Relaxed structures: Sn4Ge2SeTe5

One point defect at a time was put into Sn4Ge2SeTe5: Sn vacancy (site 4 of 4); Ge-on-Te antisite (site 1 of 5). The perfect cell has 36 atoms. Its lattice was held, and the atoms relaxed.

A neutral Sn vacancy (site 4 of 4) in Sn4Ge2SeTe5 (P3m1), 36-atom cell, relaxed in PBE (GPAW):
{"group": "P31m", "cell": {"a": 7.566, "c": 22.162}, "sites": [["Ge", "3c", 0, 0.3329, 0.2472], ["Ge", "3c", 0, 0.3512, 0.7535], ["Se", "3c", 0, 0.6669, 0.1648], ["Sn", "1a", 0, 0, 0.0971], ["Sn", "2b", "1/3", "2/3", 0.0989], ["Sn", "2b", "1/3", "2/3", 0.5979], ["Sn", "3c", 0, 0.6653, 0.4171], ["Sn", "3c", 0, 0.6772, 0.919], ["Te", "1a", 0, 0, 0.3125], ["Te", "1a", 0, 0, 0.8265], ["Te", "2b", "1/3", "2/3", 0.3148], ["Te", "2b", "1/3", "2/3", 0.8244], ["Te", "3c", 0, 0.3355, 0.9992], ["Te", "3c", 0, 0.3359, 0.4927], ["Te", "3c", 0, 0.6623, 0.6732]]}

A neutral Ge-on-Te antisite (site 1 of 5) in Sn4Ge2SeTe5 (P3m1), 36-atom cell, relaxed in PBE (GPAW):
{"group": "P31m", "cell": {"a": 7.566, "c": 22.162}, "sites": [["Ge", "1a", 0, 0, 0.3204], ["Ge", "3c", 0, 0.3015, 0.2583], ["Ge", "3c", 0, 0.3341, 0.7552], ["Se", "3c", 0, 0.6734, 0.168], ["Sn", "1a", 0, 0, 0.1012], ["Sn", "1a", 0, 0, 0.5855], ["Sn", "2b", "1/3", "2/3", 0.1059], ["Sn", "2b", "1/3", "2/3", 0.5879], ["Sn", "3c", 0, 0.6679, 0.9236], ["Sn", "3c", 0, 0.6854, 0.4084], ["Te", "1a", 0, 0, 0.8216], ["Te", "2b", "1/3", "2/3", 0.3151], ["Te", "2b", "1/3", "2/3", 0.8219], ["Te", "3c", 0, 0.3358, 0.0006], ["Te", "3c", 0, 0.3396, 0.4895], ["Te", "3c", 0, 0.6677, 0.6662]]}
